Computed properties of Ti2PbN (R-3m)

This crystal was modelled from Ti2GeN (R-3m) by replacing Ge by Pb.

How was it computed?
Our DFT code relaxed the cell in r2SCAN, with our DFT code's soft PAW datasets, plane waves to 500 eV, Gaussian smearing of 0.1 eV. That geometry also served for RPA@r2SCAN (VASP). A copy was also relaxed with the hybrid HSE06 (our DFT code) and PBEsol (our DFT code).

Computing times, on virtual CPUs of a shared AMD EPYC server
Method | k-points | One run
r2SCAN (our DFT code) | 13×13×13 | 42 s on 1 CPU
r2SCAN (VASP) | 13×13×13 | not given
PBEsol (our DFT code) | 13×13×13 | 30 s on 1 CPU
r2SCAN+SOC (our DFT code) | 13×13×13 | 74 s on 2 CPUs
r2SCAN-L (VASP) | 13×13×13 | not given
HSE06 (our DFT code) | 11×11×11 | 30 s on 8 CPUs
RPA@r2SCAN (VASP) | n/a | not given
PBEsol+DMFT (w2dynamics) | 14×14×14 | not given
One run is the wall time to compute the 4-atom cell from scratch, at fixed geometry with those k-points, plus any analysis of its bands, orbitals and charges, which differs between methods. The RPA's time for a cell covers about twenty starts of its program, on the primitive cell and several k-meshes, which count as one run. DMFT's k-points and times are for primitive cells, which can have fewer atoms, and one run covers its bands and all the iterations of its loop.

The RPA's numerical error is about 5 meV per atom in a crystal with a clear gap and 15 in one without, or at times three times that, so it doesn't resolve smaller differences. The Fermi velocity is from interpolated bands, which at times puts it 10 to 20% too low. HSE06 tends to make a metal's bands too wide and its moments too large, so a GGA is often nearer to measurement. The density of states is a broadened average over interpolated bands, and can be 20% or more from the value at the Fermi level itself.

Where are the atoms?
Trigonal, R-3m (No. 166, hexagonal axes), with a = 3.225 Å, c = 20.412 Å
N 3b (0, 0, 1/2)
Ti 6c (0, 0, 0.2148)
Pb 3a (0, 0, 0)

What does the calculation predict?
Property | Method and value
Formation energy (eV/atom) | r2SCAN gives −1.034, HSE06 gives −0.975, PBEsol gives −1.053, RPA@r2SCAN gives −0.917
Volume per atom (Å³) | r2SCAN gives 15.33, HSE06 gives 15.12, PBEsol gives 14.97
Bulk modulus (GPa) | PBEsol gives 132
Density of states at E_F (states/eV per atom) | r2SCAN gives 0.55, HSE06 gives 0.42, PBEsol gives 0.57
Shear modulus (GPa) | PBEsol gives 60
Debye temperature from elasticity (K) | PBEsol gives 352
Highest phonon at Γ (cm⁻¹) | HSE06 gives 592, PBEsol gives 601
Mean Fermi velocity (10⁵ m/s) | r2SCAN gives 4.7, HSE06 gives 5.5, PBEsol gives 4.5

It has no band gap in r2SCAN, and the states at the Fermi level are mainly Ti d. It has none in HSE06 either. Dynamical mean-field theory (PBEsol+DMFT in w2dynamics; U = 4.6 eV and J = 0.57 eV on Ti d; a static U of 6 eV on N p) describes the paramagnet at 600 K. Such results depend on U and J, and some true Mott insulators stay metals. The paramagnet is a Fermi liquid. It has a mass enhancement of 1.2 and no large unscreened d moment.

What is known of its stability?
At 0 K, PBEsol finds no imaginary vibration at the zone centre.